Relaxed structures: V2AlC

In V2AlC, every V atom was replaced by Ti, Cr or Mo. Each began in the structure of V2AlC, and the atoms and the lattice relaxed within its symmetry.

Cr2AlC (P63/mmc), relaxed in PBE (VASP):
{"group": "P6_3/mmc", "cell": {"a": 2.842, "c": 12.692}, "sites": [["Al", "2c", "1/3", "2/3", 0.25], ["C", "2a", 0, 0, 0], ["Cr", "4f", "1/3", "2/3", 0.5844]]}

Mo2AlC (P63/mmc), relaxed in PBE (VASP):
{"group": "P6_3/mmc", "cell": {"a": 3.025, "c": 13.49}, "sites": [["Al", "2c", "1/3", "2/3", 0.25], ["C", "2a", 0, 0, 0], ["Mo", "4f", "1/3", "2/3", 0.5891]]}

Cr2AlC (P63/mmc), held on the lattice of V2AlC, spin-polarized, relaxed in PBE (VASP):
{"group": "P6_3/mmc", "cell": {"a": 2.908, "c": 13.137}, "sites": [["Al", "2c", "1/3", "2/3", 0.25], ["C", "2a", 0, 0, 0], ["Cr", "4f", "1/3", "2/3", 0.5813]]}
